Computed properties of Eu2CuAu3Sn4 (C222)

This crystal was derived from EuCu2Ge2 (I4/mmm) by replacing 75% of the Cu by Au in an ordered pattern, then replacing Ge by Sn.

How was it computed?
PBEsol: plane-wave DFT (VASP), gave the structure
PET-OMat-S: machine-learned potential, relaxed for itself
r2SCAN: meta-GGA DFT (VASP), at the PBEsol geometry

Computing times, on virtual CPUs of a shared Intel Xeon server
Method | k-points | One run
PBEsol (VASP) | 6×5×6 | 12 min on 16 CPUs
r2SCAN (VASP) | 6×5×6 | 34 min on 16 CPUs
PET-OMat-S | n/a | under 1 s on 1 CPU
One run is the wall time to compute the 10-atom cell from scratch, at fixed geometry with those k-points, plus any analysis of its bands, orbitals and charges, which differs between methods.

A machine-learned potential finds that this structure, once disturbed, distorts and gains at least 30 meV per atom. PBEsol: Without U the 4f levels lie too near the Fermi level. r2SCAN: Without U the 4f levels lie too near the Fermi level. The density of states is a broadened average over interpolated bands, and can be 20% or more from the value at the Fermi level itself. The spins were started parallel, and another order may lie lower.

What does the calculation predict?
Method | Formation energy (eV/atom) | Spin moment per atom (μB) | Volume per atom (Å³) | Density of states at E_F (states/eV per atom)
PBEsol | −0.497 | 1.38 | 23.25 | 1.24
PET-OMat-S | −0.472 | n/a | 24.87 | n/a
r2SCAN | n/a | 1.38 | n/a | 0.75

It has no band gap in PBEsol, and the states at the Fermi level are mainly Eu f.

What is known of its stability?
At 0 K, PET-OMat-S finds it unstable, with imaginary vibration at the zone centre (down to 47i cm⁻¹).

Where are the atoms?
{"space_group": "C222 (No. 21)", "abc_angstrom": [6.46, 11.12, 6.472], "angles": [90, 90, 90], "sites": [["Au", "2d", 0, 0, 0.5], ["Cu", "2b", 0, 0.5, 0], ["Au", "2c", 0, 0.5, 0.5], ["Au", "2a", 0, 0, 0], ["Sn", "8l", 0.2598, 0.1255, 0.24], ["Eu", "4k", 0.25, 0.25, 0.7437]]}